ZrCrCo2 (P63mc)

The starting structure is that of NbCo3 (P63mc), with the Co on one of its sites replaced by Cr, and Nb replaced by Zr.

VASP relaxed the atoms and the lattice in PBE, with PBE PAW potentials (Cr_pv, Co, Zr_sv), a 520 eV cutoff, Gaussian smearing of 0.1 eV and 6×6×2 k-points along the computed cell's own vectors. The spins are collinear and spin–orbit coupling is left out, so no moment has an orbital part. An atom's moment is the part within a sphere round it, so the atoms' moments needn't add up to the cell's. In a test, such moments on V to Ni lay typically 0.2 to 0.4 μB from measured ordered moments. In a test, a search of spin orders like the one below ended with antiparallel spins for three in four known antiferromagnets, and with parallel ones for seven in eight ferromagnets.

Computing times, on virtual CPUs of a shared Intel Xeon server
Method | k-points | Work | Runs | Total CPU time
PBE (VASP) | 6×6×2 | 1 cell of 24 atoms, relaxed | 5 | 18 h
A total includes any relaxation, mostly from another method's geometry, and further runs for band edges, spin states, other properties or references, whose cells and meshes can differ.

The PBE formation energy is against the pure elements, each relaxed by the same method, and has no fitted corrections. In a test on known compounds, such values lay typically 0.05 eV per atom from measured enthalpies, and over 0.18 in one case of ten. It doesn't show whether the crystal is stable against other compounds.

Net spin moment of the 24-atom cell: PBE gives 13.77 μB
Formation energy: PBE gives −0.115 eV/atom
Volume: PBE gives 13.65 Å³ per atom

In PBE the state given has parallel spins, and no gap or one of under 0.1 eV. Its spins started with sizes of 3 μB on Cr and 2.5 μB on Co. The crystal was first relaxed from a start with parallel spins, and two other patterns of signs were then tried at that geometry. The first state is the one given. The nearest other had antiparallel spins that cancel, and lay 17 meV per atom of Co above it. An order that wasn't tried may lie lower. The relaxation kept the symmetry of the atoms and their starting spins. Any distortions of under 0.02 Å were then averaged out.

The crystal is hexagonal, P63mc (No. 186), with a = 4.832 Å, c = 16.201 Å. These and the sites are of the conventional cell, and the computed one has 24 atoms.

Element | Site | Position | Spin moment in PBE (μB)
Cr | 6c | 0.0021, 0.5010, 0.4969 | 0.34
Co | 6c | 0.1663, 0.3326, 0.2507 | 1.01
Co | 2b | 2/3, 1/3, 0.3513 | 1.53
Co | 2b | 1/3, 2/3, 0.3699 | 1.10
Co | 2b | 1/3, 2/3, 0.1253 | 0.99
Zr | 2b | 2/3, 1/3, 0.1725 | −0.22
Zr | 2a | 0, 0, 0.3945 | −0.14
Zr | 2a | 0, 0, 0.0936 | −0.10